Relaxed structures: Ga6Al2TeSe7

The amount of Si in Ga6Al2TeSe7 was varied, by putting it in place of one Al atom (site 2 of 2) in cells of 48 and 32 atoms. In each cell the atoms and the lattice relaxed.

Ga6Al2TeSe7 (P3m1), relaxed in PBE+D3(BJ) (GPAW):
{"group": "P3m1", "cell": {"a": 3.807, "c": 32.172}, "sites": [["Al", "1a", 0, 0, 0.4586], ["Al", "1b", "1/3", "2/3", 0.2102], ["Ga", "1a", 0, 0, 0.0406], ["Ga", "1a", 0, 0, 0.5362], ["Ga", "1a", 0, 0, 0.9643], ["Ga", "1b", "1/3", "2/3", 0.2878], ["Ga", "1c", "2/3", "1/3", 0.7177], ["Ga", "1c", "2/3", "1/3", 0.7936], ["Se", "1a", 0, 0, 0.1752], ["Se", "1a", 0, 0, 0.3246], ["Se", "1a", 0, 0, 0.8302], ["Se", "1b", "1/3", "2/3", 0.4236], ["Se", "1b", "1/3", "2/3", 0.573], ["Se", "1c", "2/3", "1/3", 0.0772], ["Se", "1c", "2/3", "1/3", 0.9281], ["Te", "1a", 0, 0, 0.6741]]}

Si substituting for Al (site 2 of 2) in Ga6Al2TeSe7 (P3m1), 16.7% Si, spin-polarized, relaxed in PBE+D3(BJ) (GPAW):
{"group": "P31m", "cell": {"a": 6.603, "c": 31.989}, "sites": [["Al", "2b", "1/3", "2/3", 0.4578], ["Al", "3c", 0, 0.3337, 0.2111], ["Ga", "1a", 0, 0, 0.0413], ["Ga", "1a", 0, 0, 0.5353], ["Ga", "1a", 0, 0, 0.9646], ["Ga", "2b", "1/3", "2/3", 0.0412], ["Ga", "2b", "1/3", "2/3", 0.535], ["Ga", "2b", "1/3", "2/3", 0.9645], ["Ga", "3c", 0, 0.3338, 0.2892], ["Ga", "3c", 0, 0.6659, 0.7169], ["Ga", "3c", 0, 0.666, 0.7933], ["Se", "1a", 0, 0, 0.1762], ["Se", "1a", 0, 0, 0.326], ["Se", "1a", 0, 0, 0.8297], ["Se", "2b", "1/3", "2/3", 0.176], ["Se", "2b", "1/3", "2/3", 0.3264], ["Se", "2b", "1/3", "2/3", 0.83], ["Se", "3c", 0, 0.3301, 0.4233], ["Se", "3c", 0, 0.3314, 0.5717], ["Se", "3c", 0, 0.6667, 0.078], ["Se", "3c", 0, 0.6667, 0.9281], ["Si", "1a", 0, 0, 0.457], ["Te", "1a", 0, 0, 0.6732], ["Te", "2b", "1/3", "2/3", 0.6727]]}

Si substituting for Al (site 2 of 2) in Ga6Al2TeSe7 (P3m1), 25% Si, spin-polarized, relaxed in PBE+D3(BJ) (GPAW):
32
Lattice="1.9103 0 3.3087 -3.8206 0 0 0 -63.8275 0" pbc="T T T"
Ga 0 -62.747 0
Se 0 -58.452 0
Te 0 -53.444 0
Ga 0 -49.042 0
Al 0 -46.547 0
Se 0 -42.271 0
Se 0 -37.481 0
Ga 0 -33.171 0
Ga 0 -30.718 0
Se 0 -26.409 0
Te 0 -21.391 0
Ga 0 -16.995 0
Si 0 -14.564 0
Se 0 -10.495 0
Se 0 -5.698 0
Ga 0 -1.373 0
Se -1.91 -50.22 1.103
Se -1.91 -45.43 1.103
Ga -1.91 -41.095 1.103
Al -1.91 -38.599 1.103
Se -1.91 -18.144 1.103
Se -1.91 -13.603 1.103
Ga -1.91 -9.312 1.103
Al -1.91 -6.815 1.103
Se 0 -61.588 2.206
Ga 0 -57.282 2.206
Ga 0 -54.84 2.206
Se 0 -34.341 2.206
Se 0 -29.557 2.206
Ga 0 -25.24 2.206
Ga 0 -22.794 2.206
Se 0 -2.544 2.206
